Relaxed structures: MgF2

Films of MgF2 with (001) faces were cut to different thicknesses. Each has the bulk's composition, and bare surfaces. The in-plane lattice was held at the bulk's, and all atoms relaxed.

MgF2 (Pa-3), relaxed in PBE (GPAW):
{"group": "Pa-3", "cell": {"a": 5.011}, "sites": [["F", "8c", 0.16, 0.66, 0.84], ["Mg", "4a", 0, 0, 0]]}

The (001) surface of MgF2 (Pa-3), 5.0 Å film, relaxed in PBE (GPAW):
12
Lattice="5.0109 0 0 0 5.0109 0 0 0 17.1006" pbc="T T F"
F 4.152 1.596 6.593
F 3.364 4.102 6.593
Mg 4.83 0.024 7.41
Mg 2.686 2.53 7.41
F 1.619 0.885 7.928
F 0.886 3.39 7.928
F 4.125 0.885 9.172
F 3.392 3.39 9.172
Mg 2.325 0.024 9.691
Mg 0.18 2.53 9.691
F 1.647 1.596 10.508
F 0.859 4.102 10.508

The (001) surface of MgF2 (Pa-3), 7.5 Å film, relaxed in PBE (GPAW):
18
Lattice="5.0109 0 0 0 5.0109 0 0 0 19.6009" pbc="T T F"
F 4.143 1.49 6.54
F 3.373 3.996 6.54
Mg 2.659 2.434 7.363
Mg 4.857 4.94 7.363
F 1.676 0.769 7.985
F 0.83 3.275 7.985
F 4.182 0.809 9.092
F 3.335 3.314 9.092
Mg 2.505 0 9.8
Mg 0 2.505 9.8
F 1.676 1.697 10.509
F 0.829 4.202 10.509
F 4.181 1.736 11.616
F 3.335 4.242 11.616
Mg 0.154 0.071 12.238
Mg 2.352 2.577 12.238
F 1.638 1.015 13.061
F 0.868 3.52 13.061

The (001) surface of MgF2 (Pa-3), 10.0 Å film, relaxed in PBE (GPAW):
24
Lattice="5.0109 0 0 0 5.0109 0 0 0 22.1013" pbc="T T F"
F 4.155 1.543 6.53
F 3.362 4.049 6.53
Mg 2.677 2.479 7.366
Mg 4.839 4.985 7.366
F 1.655 0.835 8.002
F 0.85 3.341 8.002
F 4.158 0.862 9.07
F 3.358 3.368 9.07
Mg 2.462 0.034 9.784
Mg 0.044 2.54 9.784
F 1.735 1.762 10.559
F 0.77 4.267 10.559
F 4.24 1.762 11.543
F 3.276 4.267 11.543
Mg 4.967 0.034 12.317
Mg 2.549 2.54 12.317
F 1.653 0.862 13.031
F 0.853 3.368 13.031
F 4.161 0.835 14.099
F 3.356 3.341 14.099
Mg 0.172 2.479 14.735
Mg 2.334 4.985 14.735
F 1.649 1.543 15.571
F 0.856 4.049 15.571
